Relaxed structures: FeCo2Ni4

The amount of Li in FeCo2Ni4 was varied, by putting it in place of one Ni atom (next to 3 Co and 9 Ni) in cells of 28 and 7 atoms. In each cell the atoms and the lattice relaxed.

FeCo2Ni4 (R3m), spin-polarized, relaxed in r2SCAN:
{"group": "R3m", "cell": {"a": 2.469, "c": 42.775}, "sites": [["Co", "3a", 0, 0, 0.1428], ["Co", "3a", 0, 0, 0.571], ["Fe", "3a", 0, 0, 0.0001], ["Ni", "3a", 0, 0, 0.2852], ["Ni", "3a", 0, 0, 0.4291], ["Ni", "3a", 0, 0, 0.7148], ["Ni", "3a", 0, 0, 0.857]]}

Li substituting for Ni (next to 3 Co and 9 Ni) in FeCo2Ni4 (R3m), 6.25% Li, spin-polarized, relaxed in r2SCAN:
{"group": "R3m", "cell": {"a": 4.942, "c": 42.798}, "sites": [["Co", "3a", 0, 0, 0.4291], ["Co", "3a", 0, 0, 0.8581], ["Co", "9b", 0.0004, 0.5002, 0.4289], ["Co", "9b", 0.0033, 0.5016, 0.8567], ["Fe", "3a", 0, 0, 0], ["Fe", "9b", 0.0009, 0.5004, 0.9999], ["Li", "3a", 0, 0, 0.5722], ["Ni", "3a", 0, 0, 0.1426], ["Ni", "3a", 0, 0, 0.2847], ["Ni", "3a", 0, 0, 0.7147], ["Ni", "9b", 0.1667, 0.3334, 0.0481], ["Ni", "9b", 0.1667, 0.3335, 0.4762], ["Ni", "9b", 0.1669, 0.3339, 0.9042], ["Ni", "9b", 0.1684, 0.3368, 0.6189]]}

Li substituting for Ni (next to 3 Co and 9 Ni) in FeCo2Ni4 (R3m), 6.25% Li, spin-polarized, relaxed in PBEsol:
{"group": "R3m", "cell": {"a": 4.901, "c": 42.362}, "sites": [["Co", "3a", 0, 0, 0.4291], ["Co", "3a", 0, 0, 0.8581], ["Co", "9b", 0.0003, 0.5001, 0.4289], ["Co", "9b", 0.0015, 0.5008, 0.8566], ["Fe", "3a", 0, 0, 0.9999], ["Fe", "9b", 0.0003, 0.5002, 0.9999], ["Li", "3a", 0, 0, 0.5719], ["Ni", "3a", 0, 0, 0.1429], ["Ni", "3a", 0, 0, 0.2849], ["Ni", "3a", 0, 0, 0.7146], ["Ni", "9b", 0.1667, 0.3335, 0.0481], ["Ni", "9b", 0.1668, 0.3336, 0.4763], ["Ni", "9b", 0.167, 0.3339, 0.9041], ["Ni", "9b", 0.1681, 0.3362, 0.6191]]}

Li substituting for Ni (next to 3 Co and 9 Ni) in FeCo2Ni4 (R3m), 25% Li, spin-polarized, relaxed in r2SCAN:
7
Lattice="1.2392 2.1464 0 -1.2392 2.1464 0 0 -1.4309 14.5573" pbc="T T T"
Fe 0 0 0.054
Ni 0 2.862 2.117
Co 0 1.431 4.148
Ni 0 0 6.155
Co 0 2.862 8.207
Li 0 1.431 10.411
Ni 0 0 12.58

Li substituting for Ni (next to 3 Co and 9 Ni) in FeCo2Ni4 (R3m), 25% Li, spin-polarized, relaxed in PBEsol:
7
Lattice="1.2279 2.1268 0 -1.2279 2.1268 0 0 -1.4179 14.3748" pbc="T T T"
Fe 0 0 0.048
Ni 0 2.836 2.09
Co 0 1.418 4.101
Ni 0 0 6.104
Co 0 2.836 8.097
Li 0 1.418 10.269
Ni 0 0 12.415
